Relaxed structures: Sc2Te

The outermost plane of Sc on both faces of a (100) film of Sc2Te was replaced by Al, In or Hf. The film has 12 atoms in its cell. They relaxed, at the in-plane lattice that an earlier step gave it.

A (100) film of Sc2Te, about 8 Å thick, relaxed in PBEsol:
12
Lattice="3.8928 0 0 0 10.4606 0 0 0 18.2122" pbc="T T F"
Te 1.946 2.06 6.476
Sc 0 4.228 6.618
Sc 1.946 6.745 7.052
Te 0 8.857 7.636
Sc 0 1.198 8.413
Sc 1.946 3.888 8.952
Sc 0 6.176 9.261
Sc 1.946 8.866 9.799
Te 1.946 1.206 10.576
Sc 0 3.318 11.16
Sc 1.946 5.836 11.594
Te 0 8.004 11.736

A (100) film of Sc2Te, about 8 Å thick, relaxed in r2SCAN:
12
Lattice="3.8928 0 0 0 10.4606 0 0 0 18.2122" pbc="T T F"
Te 1.946 2.06 6.402
Sc 0 4.258 6.547
Sc 1.946 6.759 6.99
Te 0 8.873 7.65
Sc 0 1.221 8.372
Sc 1.946 3.87 8.946
Sc 0 6.193 9.266
Sc 1.946 8.842 9.84
Te 1.946 1.191 10.562
Sc 0 3.305 11.222
Sc 1.946 5.805 11.665
Te 0 8.004 11.81

A (100) film of Sc2Te, about 8 Å thick, with Al for the outermost Sc, relaxed in PBEsol:
12
Lattice="3.8928 0 0 0 10.4606 0 0 0 18.2597" pbc="T T F"
Te 1.946 2.345 6.453
Sc 1.946 6.75 6.98
Al 0 4.394 7.074
Te 0 8.869 7.67
Sc 0 1.289 8.381
Sc 1.946 3.853 9.117
Sc 0 6.211 9.143
Sc 1.946 8.775 9.879
Te 1.946 1.195 10.59
Al 1.946 5.67 11.186
Sc 0 3.314 11.28
Te 0 7.718 11.807

A (100) film of Sc2Te, about 8 Å thick, with Al for the outermost Sc, relaxed in r2SCAN:
12
Lattice="3.8928 0 0 0 10.4606 0 0 0 18.2597" pbc="T T F"
Te 1.946 2.406 6.379
Sc 1.946 6.787 6.945
Al 0 4.47 7.007
Te 0 8.912 7.682
Sc 0 1.355 8.324
Sc 1.946 3.863 9.093
Sc 0 6.2 9.167
Sc 1.946 8.709 9.936
Te 1.946 1.152 10.577
Sc 0 3.277 11.315
Al 1.946 5.593 11.252
Te 0 7.658 11.881

A (100) film of Sc2Te, about 8 Å thick, with In for the outermost Sc, relaxed in PBEsol:
12
Lattice="3.8928 0 0 0 10.4606 0 0 0 18.2597" pbc="T T F"
Te 1.946 2.057 6.411
In 0 4.622 6.624
Sc 1.946 6.79 7.008
Te 0 8.806 7.775
Sc 0 1.233 8.275
Sc 1.946 3.87 8.878
Sc 0 6.194 9.381
Sc 1.946 8.83 9.984
Te 1.946 1.257 10.484
Sc 0 3.273 11.251
In 1.946 5.441 11.636
Te 0 8.007 11.849

A (100) film of Sc2Te, about 8 Å thick, with In for the outermost Sc, relaxed in r2SCAN:
12
Lattice="3.8928 0 0 0 10.4606 0 0 0 18.2597" pbc="T T F"
Te 1.946 2.027 6.309
In 0 4.695 6.522
Sc 1.946 6.812 7.012
Te 0 8.808 7.826
Sc 0 1.253 8.183
Sc 1.946 3.889 8.784
Sc 0 6.174 9.476
Sc 1.946 8.81 10.077
Te 1.946 1.256 10.434
Sc 0 3.252 11.247
In 1.946 5.368 11.738
Te 0 8.036 11.951

A (100) film of Sc2Te, about 8 Å thick, with Hf for the outermost Sc, relaxed in PBEsol:
12
Lattice="3.8928 0 0 0 10.4606 0 0 0 18.2597" pbc="T T F"
Te 1.946 2.112 6.462
Hf 0 4.274 6.739
Sc 1.946 6.658 7.04
Te 0 8.831 7.695
Sc 0 1.198 8.399
Sc 1.946 3.906 8.969
Sc 0 6.158 9.291
Sc 1.946 8.866 9.86
Te 1.946 1.233 10.565
Sc 0 3.405 11.219
Hf 1.946 5.79 11.52
Te 0 7.952 11.798

A (100) film of Sc2Te, about 8 Å thick, with Hf for the outermost Sc, relaxed in r2SCAN:
12
Lattice="3.8928 0 0 0 10.4606 0 0 0 18.2597" pbc="T T F"
Te 1.946 2.096 6.379
Hf 0 4.28 6.679
Sc 1.946 6.662 6.974
Te 0 8.839 7.712
Sc 0 1.218 8.354
Sc 1.946 3.906 8.961
Sc 0 6.158 9.299
Sc 1.946 8.845 9.906
Te 1.946 1.224 10.548
Sc 0 3.402 11.286
Hf 1.946 5.783 11.581
Te 0 7.967 11.881
